Relaxed structures: Ta2NbMoSe8

The amount of Bi in Ta2NbMoSe8 was varied, by putting it in place of one Ta atom in cells of 36 and 24 atoms. In each cell the atoms and the lattice relaxed.

Bi substituting for Ta in Ta2NbMoSe8 (P-6m2), 16.7% Bi, relaxed in r2SCAN+rVV10:
{"group": "P31m", "cell": {"a": 6.007, "c": 25.971}, "sites": [["Bi", "1a", 0, 0, 0.75], ["Mo", "3c", 0, 0.6668, 0.0009], ["Nb", "3c", 0, 0.667, 0.499], ["Se", "1a", 0, 0, 0.0628], ["Se", "1a", 0, 0, 0.4351], ["Se", "1a", 0, 0, 0.5634], ["Se", "1a", 0, 0, 0.9389], ["Se", "2b", "1/3", "2/3", 0.0628], ["Se", "2b", "1/3", "2/3", 0.4351], ["Se", "2b", "1/3", "2/3", 0.5629], ["Se", "2b", "1/3", "2/3", 0.9392], ["Se", "3c", 0, 0.6237, 0.6835], ["Se", "3c", 0, 0.6254, 0.8177], ["Se", "3c", 0, 0.6667, 0.3132], ["Se", "3c", 0, "2/3", 0.1856], ["Ta", "1a", 0, 0, 0.2495], ["Ta", "2b", "1/3", "2/3", 0.2495], ["Ta", "2b", "1/3", "2/3", 0.7507]]}

Bi substituting for Ta in Ta2NbMoSe8 (P-6m2), 16.7% Bi, relaxed in rVV10:
{"group": "P31m", "cell": {"a": 6.091, "c": 26.053}, "sites": [["Bi", "1a", 0, 0, 0.2499], ["Mo", "3c", 0, 0.3331, 0.999], ["Nb", "3c", 0, 0.333, 0.5011], ["Se", "1a", 0, 0, 0.0621], ["Se", "1a", 0, 0, 0.4357], ["Se", "1a", 0, 0, 0.566], ["Se", "1a", 0, 0, 0.9362], ["Se", "2b", "1/3", "2/3", 0.0616], ["Se", "2b", "1/3", "2/3", 0.4364], ["Se", "2b", "1/3", "2/3", 0.5659], ["Se", "2b", "1/3", "2/3", 0.9362], ["Se", "3c", 0, "1/3", 0.6859], ["Se", "3c", 0, 0.3333, 0.8155], ["Se", "3c", 0, 0.3758, 0.1809], ["Se", "3c", 0, 0.3773, 0.3175], ["Ta", "1a", 0, 0, 0.7506], ["Ta", "2b", "1/3", "2/3", 0.2491], ["Ta", "2b", "1/3", "2/3", 0.7506]]}

Bi substituting for Ta in Ta2NbMoSe8 (P-6m2), 25% Bi, relaxed in r2SCAN+rVV10:
24
Lattice="1.7226 2.9836 0 -3.4452 0 0 0 0 52.5578" pbc="T T T"
Se 0 1.989 1.517
Se -1.723 0.995 4.694
Ta 0 1.989 6.358
Se -1.723 0.995 8.02
Se 0 1.989 11.185
Nb -1.723 0.995 12.853
Se 0 1.989 14.525
Se -1.723 0.995 17.67
Bi 0 1.989 19.719
Se -1.723 0.995 21.782
Se 0 1.989 24.946
Mo -1.723 0.995 26.556
Se 0 1.989 28.17
Se -1.723 0.995 31.356
Ta 0 1.989 33.021
Se -1.723 0.995 34.682
Se 0 1.989 37.852
Nb -1.723 0.995 39.522
Se 0 1.989 41.192
Se -1.723 0.995 44.35
Ta 0 1.989 46.012
Se -1.723 0.995 47.676
Se 0 1.989 50.852
Mo -1.723 0.995 52.463

Bi substituting for Ta in Ta2NbMoSe8 (P-6m2), 25% Bi, relaxed in rVV10:
24
Lattice="1.743 3.0189 0 -3.486 0 0 0 0 52.8911" pbc="T T T"
Se 0 2.013 1.552
Se -1.743 1.006 4.696
Ta 0 2.013 6.394
Se -1.743 1.006 8.089
Se 0 2.013 11.205
Nb -1.743 1.006 12.905
Se 0 2.013 14.606
Se -1.743 1.006 17.688
Bi 0 2.013 19.839
Se -1.743 1.006 22.029
Se 0 2.013 25.114
Mo -1.743 1.006 26.755
Se 0 2.013 28.4
Se -1.743 1.006 31.534
Ta 0 2.013 33.232
Se -1.743 1.006 34.927
Se 0 2.013 38.066
Nb -1.743 1.006 39.767
Se 0 2.013 41.469
Se -1.743 1.006 44.609
Ta 0 2.013 46.305
Se -1.743 1.006 48.003
Se 0 2.013 51.156
Mo -1.743 1.006 52.8
